Relaxed structures: Ga4AlSb5

In Ga4AlSb5, one Sb atom in 15 (site 1 of 3) was replaced by Ge, Se or Te. All runs used one cell of 30 atoms, in which the atoms and the lattice relaxed.

Ge substituting for Sb (site 1 of 3) in Ga4AlSb5 (I-4m2), 1 in 15, relaxed in r2SCAN:
30
Lattice="4.3151 4.3178 0 8.6402 -4.3278 0 -2.1576 -2.1589 -15.2882" pbc="T T T"
Sb 6.507 -4.332 -13.784
Sb 2.159 -0.002 -13.807
Sb 6.452 0.001 -13.784
Ga 2.167 -2.152 -12.258
Ga 6.479 -2.166 -12.256
Ga 2.152 2.149 -12.258
Sb 0.002 -2.161 -10.711
Sb 4.321 -2.165 -10.709
Sb 8.637 -2.166 -10.709
Ga 0 0.001 -9.17
Ga 4.318 -0.004 -9.17
Ga 8.637 -0.007 -9.171
Sb 6.479 -4.323 -7.63
Sb 2.159 -0.002 -7.624
Sb 6.479 -0.008 -7.63
Ga 2.149 -2.171 -6.081
Ga 6.479 -2.166 -6.08
Ga 2.169 2.168 -6.081
Sb 8.647 -2.199 -4.556
Sb 4.312 -2.132 -4.556
Sb 4.317 2.157 -4.531
Ga 8.637 -0.007 -3.066
Ga 0.153 -0.008 -2.948
Ga 4.166 0.005 -2.948
Sb 6.451 0.015 -1.553
Sb 10.823 -0.028 -1.553
Ge 2.159 -0.002 -1.525
Al 2.163 2.039 -0.114
Al 6.471 2.276 -0.114
Al 6.479 -2.166 -0.017

Ge substituting for Sb (site 1 of 3) in Ga4AlSb5 (I-4m2), 1 in 15, relaxed in PBEsol:
30
Lattice="4.2996 4.3028 0 8.6105 -4.3141 0 -2.1498 -2.1514 -15.2353" pbc="T T T"
Sb 2.152 -0.002 -13.758
Sb 6.487 -4.317 -13.735
Sb 6.427 -0.001 -13.735
Ga 6.457 -2.159 -12.211
Ga 2.159 -2.145 -12.215
Ga 2.144 2.142 -12.215
Sb 0.002 -2.153 -10.674
Sb 4.306 -2.158 -10.671
Sb 8.608 -2.16 -10.671
Ga 0.001 0 -9.137
Ga 4.302 -0.004 -9.137
Ga 8.607 -0.008 -9.139
Sb 6.457 -4.309 -7.603
Sb 2.152 -0.002 -7.596
Sb 6.457 -0.008 -7.603
Ga 2.142 -2.164 -6.059
Ga 6.457 -2.159 -6.06
Ga 2.161 2.16 -6.059
Sb 8.616 -2.195 -4.54
Sb 4.298 -2.123 -4.54
Sb 4.301 2.15 -4.514
Ga 8.607 -0.008 -3.058
Ga 0.15 -0.008 -2.94
Ga 4.153 0.005 -2.94
Sb 6.429 0.013 -1.55
Sb 10.785 -0.028 -1.55
Ge 2.152 -0.002 -1.523
Al 2.155 2.033 -0.115
Al 6.448 2.266 -0.115
Al 6.457 -2.159 -0.016

Ge substituting for Sb (site 1 of 3) in Ga4AlSb5 (I-4m2), 1 in 15, relaxed in HSE06:
30
Lattice="4.3193 4.3211 0 8.6496 -4.3321 0 -2.1596 -2.1606 -15.3041" pbc="T T T"
Sb 6.513 -4.335 -13.802
Sb 2.161 -0.002 -13.823
Sb 6.46 0 -13.802
Ga 2.169 -2.155 -12.273
Ga 6.486 -2.168 -12.271
Ga 2.154 2.151 -12.273
Sb 0.002 -2.162 -10.725
Sb 4.326 -2.167 -10.722
Sb 8.647 -2.169 -10.722
Ga 0.001 0 -9.181
Ga 4.322 -0.004 -9.181
Ga 8.646 -0.007 -9.182
Sb 6.487 -4.328 -7.639
Sb 2.161 -0.002 -7.633
Sb 6.486 -0.008 -7.639
Ga 2.152 -2.173 -6.087
Ga 6.486 -2.168 -6.087
Ga 2.171 2.169 -6.087
Sb 8.655 -2.2 -4.56
Sb 4.318 -2.136 -4.56
Sb 4.321 2.159 -4.537
Ga 8.646 -0.007 -3.064
Ga 0.147 -0.008 -2.95
Ga 4.176 0.004 -2.95
Ge 2.161 -0.002 -1.523
Sb 6.46 0.013 -1.549
Sb 10.832 -0.028 -1.549
Al 2.165 2.045 -0.109
Al 6.478 2.273 -0.109
Al 6.486 -2.168 -0.016

Se substituting for Sb (site 1 of 3) in Ga4AlSb5 (I-4m2), 1 in 15, relaxed in r2SCAN:
30
Lattice="4.3619 4.3252 0 8.7203 -4.3218 0 -2.181 -2.1626 -15.3288" pbc="T T T"
Sb 6.547 -4.35 -13.811
Sb 2.18 0.001 -13.833
Sb 6.534 0.029 -13.811
Ga 6.541 -2.16 -12.281
Ga 10.884 -2.172 -12.252
Ga 2.197 -2.148 -12.252
Sb -0.001 -2.162 -10.746
Sb 4.373 -2.163 -10.734
Sb 8.708 -2.158 -10.734
Ga 8.71 -4.324 -9.196
Ga 4.371 0.003 -9.196
Ga 8.722 0.002 -9.189
Sb 6.537 -4.321 -7.659
Sb 2.18 0.001 -7.677
Sb 6.544 0.001 -7.659
Ga 2.176 -2.159 -6.129
Ga 6.541 -2.16 -6.111
Ga 2.185 2.16 -6.129
Sb 4.345 -2.158 -4.591
Sb 8.736 -2.163 -4.591
Sb 4.361 2.163 -4.58
Ga 8.722 0.002 -3.074
Ga 8.706 -4.322 -3.042
Ga 4.375 0.001 -3.042
Se 2.18 0.001 -1.501
Sb 6.547 0.045 -1.53
Sb 10.896 -0.04 -1.53
Al 6.541 -2.16 0.001
Al 2.177 2.069 -0.028
Al 6.546 2.258 -0.028

Se substituting for Sb (site 1 of 3) in Ga4AlSb5 (I-4m2), 1 in 15, relaxed in PBEsol:
30
Lattice="4.3426 4.3136 0 8.6806 -4.3091 0 -2.1713 -2.1568 -15.2714" pbc="T T T"
Al 4.34 -4.311 -15.266
Sb 6.52 -4.339 -13.755
Sb 2.171 0.001 -13.779
Sb 6.502 0.032 -13.755
Ga 6.511 -2.154 -12.238
Ga 10.835 -2.168 -12.204
Ga 2.187 -2.14 -12.204
Sb -0.001 -2.156 -10.702
Sb 4.355 -2.158 -10.692
Sb 8.667 -2.15 -10.692
Ga 8.67 -4.309 -9.161
Ga 4.352 0.002 -9.161
Ga 8.682 0.003 -9.155
Sb 6.506 -4.307 -7.629
Sb 2.171 0.001 -7.646
Sb 6.516 -0.001 -7.629
Ga 2.164 -2.155 -6.108
Ga 6.511 -2.154 -6.085
Ga 2.177 2.156 -6.108
Sb 4.324 -2.151 -4.573
Sb 8.698 -2.157 -4.573
Sb 4.342 2.158 -4.562
Ga 8.682 0.003 -3.064
Ga 8.672 -4.308 -3.03
Ga 4.349 0 -3.03
Se 2.171 0.001 -1.518
Sb 6.517 0.043 -1.523
Sb 10.847 -0.037 -1.523
Al 2.168 2.059 -0.034
Al 6.516 2.256 -0.034

Te substituting for Sb (site 1 of 3) in Ga4AlSb5 (I-4m2), 1 in 15, relaxed in r2SCAN:
30
Lattice="4.372 4.3668 0 8.7294 -4.3521 0 -2.186 -2.1834 -15.383" pbc="T T T"
Al 4.362 -4.357 -15.372
Al 8.725 -4.318 -15.332
Al 4.371 -0.029 -15.332
Sb 6.536 -4.365 -13.823
Sb 2.184 0.002 -13.821
Sb 6.561 0.018 -13.823
Ga 2.184 -2.179 -12.27
Ga 6.548 -2.174 -12.285
Ga 10.912 -2.168 -12.27
Sb -0.002 -2.181 -10.756
Sb 4.369 -2.178 -10.756
Sb 8.728 -2.169 -10.756
Ga 8.725 -4.351 -9.228
Ga 4.372 0.004 -9.228
Ga 8.734 0.01 -9.223
Sb 6.546 -4.354 -7.695
Sb 2.184 0.002 -7.706
Sb 6.551 0.007 -7.695
Ga 2.184 -2.175 -6.18
Ga 6.548 -2.174 -6.166
Ga 2.183 2.179 -6.18
Sb 4.358 -2.197 -4.636
Sb 8.739 -2.15 -4.636
Sb 4.37 2.186 -4.645
Ga 8.632 -4.345 -3.153
Ga 4.464 -0.002 -3.153
Ga 8.734 0.01 -3.093
Te 2.184 0.002 -1.54
Sb 6.568 0.013 -1.535
Sb 10.901 0.006 -1.535

Te substituting for Sb (site 1 of 3) in Ga4AlSb5 (I-4m2), 1 in 15, relaxed in PBEsol:
30
Lattice="4.3569 4.3496 0 8.7004 -4.3361 0 -2.1785 -2.1748 -15.3191" pbc="T T T"
Al 4.348 -4.341 -15.307
Al 8.695 -4.305 -15.27
Al 4.357 -0.026 -15.27
Sb 6.514 -4.351 -13.762
Sb 2.176 0.002 -13.76
Sb 6.539 0.019 -13.762
Ga 2.178 -2.169 -12.216
Ga 6.526 -2.166 -12.235
Ga 10.875 -2.162 -12.216
Sb -0.002 -2.173 -10.71
Sb 4.355 -2.17 -10.711
Sb 8.697 -2.162 -10.711
Ga 8.695 -4.334 -9.188
Ga 4.358 0.003 -9.188
Ga 8.705 0.009 -9.184
Sb 6.523 -4.337 -7.662
Sb 2.176 0.002 -7.675
Sb 6.53 0.005 -7.662
Ga 2.176 -2.167 -6.154
Ga 2.176 2.172 -6.154
Ga 6.526 -2.166 -6.138
Sb 4.342 -2.19 -4.618
Sb 8.711 -2.142 -4.618
Sb 4.355 2.177 -4.626
Ga 8.607 -4.328 -3.139
Ga 4.446 -0.004 -3.139
Ga 8.705 0.009 -3.081
Te 2.176 0.002 -1.546
Sb 6.546 0.012 -1.531
Sb 10.864 0.006 -1.531
